Trigonal SrAu6Si from first principles

The starting structure is a calculated one from the Alexandria database (agm003770171).

r2SCAN: meta-GGA DFT (our DFT code), gave the structure
PBEsol: plane-wave DFT (our DFT code), relaxed for itself
MACE-MPA-0: machine-learned potential, relaxed for itself

Computing times, on virtual CPUs of a shared AMD EPYC server
Method | k-points | One run
r2SCAN (our DFT code) | 7×7×7 | 63 s on 1 CPU
r2SCAN (VASP) | 7×7×7 | not given
PBEsol (our DFT code) | 7×7×7 | 36 s on 1 CPU
r2SCAN+rVV10 (our DFT code) | 7×7×7 | 46 s on 1 CPU
HSE06 (our DFT code) | 7×7×7 | 42 s on 8 CPUs
HSEsol (our DFT code) | 7×7×7 | 46 s on 8 CPUs
MACE-MPA-0 | n/a | under 1 s on 1 CPU
One run is the wall time to compute the 8-atom cell from scratch, at fixed geometry with those k-points, plus any analysis of its bands, orbitals and charges, which differs between methods.

The density of states is a broadened average over interpolated bands, and can be 20% or more from the value at the Fermi level itself.

The crystal is trigonal (R-3m). Its primitive cell in extended XYZ format, in Å:
8
Lattice="3.3637 1.9421 4.4006 -3.3637 1.9421 4.4006 0 -3.8841 4.4006" pbc="T T T"
Si 0 0 6.601
Sr 0 0 0
Au -1.995 1.152 7.46
Au 1.995 -1.152 5.742
Au 0 -2.303 7.46
Au 0 2.303 5.742
Au 1.995 1.152 7.46
Au -1.995 -1.152 5.742

At 0 K, PBEsol finds no imaginary vibration at the zone centre, though MACE-MPA-0 finds almost no stiffness against one strain.

Property | r2SCAN | PBEsol | MACE-MPA-0
Formation energy (eV/atom) | −0.325 | −0.283 | −0.296
Volume per atom (Å³) | 21.56 | 21.00 | 22.44
Bulk modulus (GPa) | n/a | 104 | n/a
Density of states at E_F (states/eV per atom) | 0.33 | 0.34 | n/a
Shear modulus (GPa) | n/a | 11 | n/a
Highest phonon at Γ (cm⁻¹) | n/a | 348 | 324

It has no band gap in r2SCAN. It has none in HSE06 or HSEsol either.